Relaxed structures: Fe3CoPtNi

In Fe3CoPtNi, every Co atom was replaced by Mn, Ru or Ir. Each began in the structure of Fe3CoPtNi, and the atoms and the lattice relaxed within its symmetry.

Fe3IrPtNi (P4mm), held on the lattice of Fe3CoPtNi, spin-polarized, relaxed in PBEsol (VASP):
{"group": "P4mm", "cell": {"a": 2.973, "c": 8.046}, "sites": [["Fe", "1a", 0, 0, 0.0048], ["Fe", "1a", 0, 0, 0.3543], ["Fe", "1a", 0, 0, 0.6411], ["Ir", "1b", 0.5, 0.5, 0.1787], ["Ni", "1b", 0.5, 0.5, 0.4991], ["Pt", "1b", 0.5, 0.5, 0.8219]]}
